Relaxed structures: La8SiGe5

In La8SiGe5, one Ge atom in 10 (site 2 of 2) was replaced by Ga, As or Pb. All runs used one cell of 28 atoms, in which the atoms and the lattice relaxed.

La8SiGe5 (I-4), relaxed in r2SCAN:
{"group": "I-4", "cell": {"a": 9.393, "c": 9.384}, "sites": [["Ge", "2a", 0, 0, 0], ["Ge", "8g", 0.1252, 0.7499, 0.625], ["La", "8g", 0.0653, 0.8149, 0.309], ["La", "8g", 0.0658, 0.6841, 0.9412], ["Si", "2c", 0, 0.5, 0.25]]}

La8SiGe5 (I-4), relaxed in PBEsol:
{"group": "I-4", "cell": {"a": 9.218, "c": 9.203}, "sites": [["Ge", "2a", 0, 0, 0], ["Ge", "8g", 0.1251, 0.7499, 0.6252], ["La", "8g", 0.0688, 0.8181, 0.3054], ["La", "8g", 0.069, 0.6805, 0.945], ["Si", "2c", 0, 0.5, 0.25]]}

Ga substituting for Ge (site 2 of 2) in La8SiGe5 (I-4), 1 in 10, relaxed in r2SCAN:
28
Lattice="0.0003 -0.0002 -9.3791 -0.0004 9.4045 0.0002 9.3875 -0.0004 -0.0003" pbc="T T T"
Ge 0.002 9.399 -9.376
La 0.62 2.961 -8.845
La 8.732 6.426 -8.836
Ge 7.042 3.519 -8.207
Ga 2.345 5.879 -8.206
La 4.08 2.95 -7.57
La 5.344 6.436 -7.581
Si 4.691 9.399 -7.037
La 7.647 0.616 -6.482
La 1.719 8.801 -6.482
Ge 1.177 2.358 -5.864
Ge 8.217 7.057 -5.856
La 7.672 4.081 -5.246
La 1.721 5.328 -5.2
Ge 4.7 4.698 -4.695
La 5.306 7.675 -4.152
La 4.076 1.729 -4.137
Ge 7.04 1.177 -3.518
Ge 2.348 8.235 -3.517
La 0.613 1.739 -2.899
La 8.779 7.666 -2.885
Si 9.383 4.698 -2.34
La 6.42 4.085 -1.788
La 2.964 5.322 -1.829
Ge 3.518 2.355 -1.17
Ge 5.864 7.059 -1.179
La 6.423 0.62 -0.552
La 2.982 8.796 -0.549

Ga substituting for Ge (site 2 of 2) in La8SiGe5 (I-4), 1 in 10, relaxed in PBEsol:
28
Lattice="0.0002 -0.0006 -9.1958 -0.0002 9.2266 0.0006 9.2088 -0.0002 -0.0002" pbc="T T T"
Ge 0.005 9.216 -9.194
La 0.634 2.93 -8.713
La 8.531 6.269 -8.699
Ge 6.907 3.447 -8.045
Ga 2.302 5.766 -8.043
La 3.972 2.914 -7.385
La 5.281 6.284 -7.398
Si 4.598 9.217 -6.897
La 7.534 0.635 -6.388
La 1.653 8.611 -6.385
Ge 1.153 2.317 -5.755
Ge 8.061 6.923 -5.746
La 7.557 3.973 -5.11
La 1.654 5.257 -5.056
Ge 4.608 4.61 -4.603
La 3.969 1.664 -4.095
La 5.232 7.564 -4.103
Ge 6.906 1.153 -3.447
Ge 2.302 8.087 -3.446
La 0.634 1.679 -2.806
La 8.581 7.55 -2.798
Si 9.207 4.609 -2.295
La 6.271 3.975 -1.784
La 2.937 5.255 -1.832
Ge 5.752 6.923 -1.155
Ge 3.453 2.316 -1.146
La 6.264 0.636 -0.505
La 2.963 8.608 -0.505

As substituting for Ge (site 2 of 2) in La8SiGe5 (I-4), 1 in 10, relaxed in r2SCAN:
28
Lattice="-0.0008 0 -9.3705 0.0006 9.3754 0 9.3794 0.0006 0.0008" pbc="T T T"
La 0.611 2.947 -8.828
La 8.765 6.41 -8.841
Ge 7.035 3.514 -8.199
As 2.344 5.863 -8.198
La 4.079 2.938 -7.572
La 5.301 6.422 -7.559
Si 4.681 9.366 -7.028
La 7.64 0.614 -6.48
La 1.731 8.775 -6.471
Ge 1.174 2.355 -5.868
Ge 8.212 7.021 -5.877
La 7.646 4.066 -5.233
La 1.705 5.307 -5.237
Ge 4.669 4.698 -4.69
La 4.068 1.726 -4.132
La 5.309 7.655 -4.128
Ge 7.033 1.174 -3.513
Ge 2.346 8.203 -3.513
La 0.62 1.736 -2.899
La 8.763 7.646 -2.901
Si 0.02 4.697 -2.337
La 6.432 4.069 -1.792
La 2.972 5.306 -1.787
Ge 3.514 2.354 -1.161
Ge 5.858 7.024 -1.151
La 2.971 8.774 -0.554
La 6.419 0.617 -0.543
Ge 0.011 9.364 0.001

As substituting for Ge (site 2 of 2) in La8SiGe5 (I-4), 1 in 10, relaxed in PBEsol:
28
Lattice="-0.0007 -0.0005 -9.1959 0.0006 9.2002 0.0005 9.2096 0.0006 0.0007" pbc="T T T"
La 0.63 2.931 -8.693
La 8.589 6.261 -8.705
Ge 6.906 3.453 -8.044
As 2.303 5.75 -8.044
La 3.973 2.917 -7.405
La 5.225 6.276 -7.392
Si 4.597 9.194 -6.895
La 7.529 0.636 -6.39
La 1.676 8.573 -6.383
Ge 1.15 2.306 -5.759
Ge 8.063 6.893 -5.766
La 7.539 3.964 -5.099
La 1.647 5.233 -5.116
Ge 4.586 4.607 -4.6
La 3.966 1.658 -4.088
La 5.243 7.542 -4.085
Ge 6.907 1.15 -3.446
Ge 2.303 8.047 -3.446
La 0.639 1.672 -2.814
La 8.572 7.528 -2.815
Si 0.017 4.607 -2.296
La 6.288 3.965 -1.793
La 2.941 5.235 -1.775
Ge 3.454 2.307 -1.142
Ge 5.753 6.894 -1.133
La 6.272 0.637 -0.5
La 2.945 8.575 -0.508
Ge 0.01 9.193 0

Pb substituting for Ge (site 2 of 2) in La8SiGe5 (I-4), 1 in 10, relaxed in r2SCAN:
28
Lattice="-0.0001 0.0001 -9.4285 0.0004 9.4403 -0.0001 9.4377 0.0004 0.0001" pbc="T T T"
La 0.597 2.946 -8.872
La 8.718 6.485 -8.898
Ge 7.08 3.535 -8.25
Pb 2.359 5.9 -8.249
La 4.127 2.938 -7.63
La 5.436 6.496 -7.604
Si 4.73 9.437 -7.062
La 7.69 0.617 -6.504
La 1.747 8.86 -6.49
Ge 1.173 2.366 -5.882
Ge 8.25 7.085 -5.889
La 7.695 4.102 -5.274
La 1.715 5.313 -5.167
Ge 4.724 4.715 -4.709
La 4.109 1.739 -4.16
La 5.334 7.7 -4.154
Ge 7.077 1.183 -3.535
Ge 2.361 8.262 -3.536
La 0.605 1.748 -2.914
La 8.827 7.692 -2.92
Si 9.433 4.715 -2.364
La 2.995 5.308 -1.9
La 6.471 4.106 -1.796
Ge 3.546 2.363 -1.189
Ge 5.906 7.087 -1.183
La 6.457 0.621 -0.565
La 2.98 8.855 -0.58
Ge 9.427 9.436 -0.009

Pb substituting for Ge (site 2 of 2) in La8SiGe5 (I-4), 1 in 10, relaxed in PBEsol:
28
Lattice="-0.0001 -0.0003 -9.2439 0.0004 9.2762 0.0003 9.2584 0.0004 0.0001" pbc="T T T"
La 8.512 6.334 -8.751
La 0.611 2.911 -8.744
Ge 6.945 3.462 -8.087
Pb 2.315 5.796 -8.085
La 4.02 2.899 -7.437
La 5.375 6.35 -7.43
Si 4.638 9.261 -6.93
La 7.573 0.631 -6.412
La 1.676 8.691 -6.393
Ge 1.156 2.336 -5.77
Ge 8.112 6.962 -5.769
La 7.591 4.002 -5.138
La 1.656 5.255 -5.019
Ge 4.64 4.633 -4.633
La 4 1.682 -4.114
La 5.259 7.599 -4.116
Ge 6.943 1.161 -3.465
Ge 2.315 8.133 -3.465
La 0.627 1.695 -2.824
La 8.63 7.586 -2.821
Si 9.249 4.633 -2.301
La 2.959 5.253 -1.907
La 6.31 4.003 -1.79
Ge 3.474 2.335 -1.166
Ge 5.776 6.963 -1.167
La 6.301 0.632 -0.517
La 2.967 8.688 -0.534
Ge 9.25 9.259 -0.002
